Relaxed structures: Ti3Ni3GeSi2

The outermost plane of Si on both faces of a (10-10) film of Ti3Ni3GeSi2 was replaced by V, Sn or Pb. The film has 18 atoms in its cell. They relaxed, at the in-plane lattice that an earlier step gave it.

A (10-10) film of Ti3Ni3GeSi2, about 10 Å thick (on the ordered crystal's own axes), relaxed in PBEsol:
18
Lattice="6.0693 0 0 0 3.6826 0 0 0 22.7595" pbc="T T F"
Ti 1.765 0 6.685
Si 0.027 1.841 6.815
Ni 3.926 1.841 7.662
Ti 5.627 0 8.563
Ni 1.516 1.841 8.691
Ge 3.024 0 8.877
Ni 3.745 1.841 10.195
Si 6.031 1.841 10.395
Ti 1.652 0 11.078
Ti 4.687 0 11.681
Si 2.996 1.841 12.365
Ni 0.71 1.841 12.564
Ge 6.059 0 13.882
Ni 4.55 1.841 14.068
Ti 2.593 0 14.197
Ni 0.891 1.841 15.098
Si 3.061 1.841 15.945
Ti 4.8 0 16.075

A (10-10) film of Ti3Ni3GeSi2, about 10 Å thick (on the ordered crystal's own axes), with V for the outermost Si, spin-polarized, relaxed in PBEsol:
18
Lattice="6.0693 0 0 0 3.6826 0 0 0 22.391" pbc="T T F"
Ti 1.917 0 6.519
V 5.993 1.841 6.46
Ni 3.807 1.841 7.415
Ti 5.673 0 8.371
Ni 1.476 1.841 8.479
Ge 3.039 0 8.762
Ni 3.773 1.841 9.985
Si 6.05 1.841 10.212
Ti 1.654 0 10.923
Ti 4.688 0 11.468
Si 3.016 1.841 12.179
Ni 0.738 1.841 12.406
Ge 0.004 0 13.629
Ni 4.51 1.841 13.912
Ti 2.639 0 14.02
Ni 0.772 1.841 14.976
Ti 4.952 0 15.872
V 2.959 1.841 15.931

A (10-10) film of Ti3Ni3GeSi2, about 10 Å thick (on the ordered crystal's own axes), with Sn for the outermost Si, relaxed in PBEsol:
18
Lattice="6.0693 0 0 0 3.6826 0 0 0 22.391" pbc="T T F"
Sn 5.993 1.841 6.223
Ti 2.108 0 6.44
Ni 3.662 1.841 7.335
Ti 5.652 0 8.458
Ni 1.463 1.841 8.475
Ge 3.029 0 8.753
Ni 3.777 1.841 9.985
Si 6.04 1.841 10.228
Ti 1.657 0 10.909
Ti 4.691 0 11.482
Si 3.006 1.841 12.163
Ni 0.743 1.841 12.406
Ge 6.063 0 13.638
Ti 2.617 0 13.933
Ni 4.498 1.841 13.916
Ni 0.628 1.841 15.056
Ti 5.143 0 15.951
Sn 2.958 1.841 16.168

A (10-10) film of Ti3Ni3GeSi2, about 10 Å thick (on the ordered crystal's own axes), with Pb for the outermost Si, relaxed in PBEsol:
18
Lattice="6.0693 0 0 0 3.6826 0 0 0 22.391" pbc="T T F"
Pb 5.945 1.841 6.077
Ti 2.167 0 6.43
Ni 3.601 1.841 7.282
Ti 5.676 0 8.481
Ni 1.448 1.841 8.469
Ge 3.039 0 8.753
Ni 3.787 1.841 9.975
Si 6.046 1.841 10.239
Ti 1.673 0 10.907
Ti 4.708 0 11.484
Si 3.012 1.841 12.152
Ni 0.752 1.841 12.416
Ge 0.004 0 13.638
Ti 2.641 0 13.91
Ni 4.483 1.841 13.922
Ni 0.566 1.841 15.109
Ti 5.201 0 15.961
Pb 2.91 1.841 16.314
